Relaxed structures: ZnTe

In ZnTe, one Zn atom in 16 was replaced by Al, Cu or Cd. All runs used one cell of 32 atoms, in which the atoms and the lattice relaxed.

Cu substituting for Zn in ZnTe (F-43m), 1 in 16, relaxed in PBE (VASP):
{"group": "I-43m", "cell": {"a": 12.321}, "sites": [["Cu", "2a", 0, 0, 0], ["Te", "8c", 0.1215, 0.1215, 0.8785], ["Te", "24g", 0.125, 0.125, 0.3744], ["Zn", "6b", 0, 0, 0.5], ["Zn", "24g", 0.002, 0.2485, 0.7515]]}
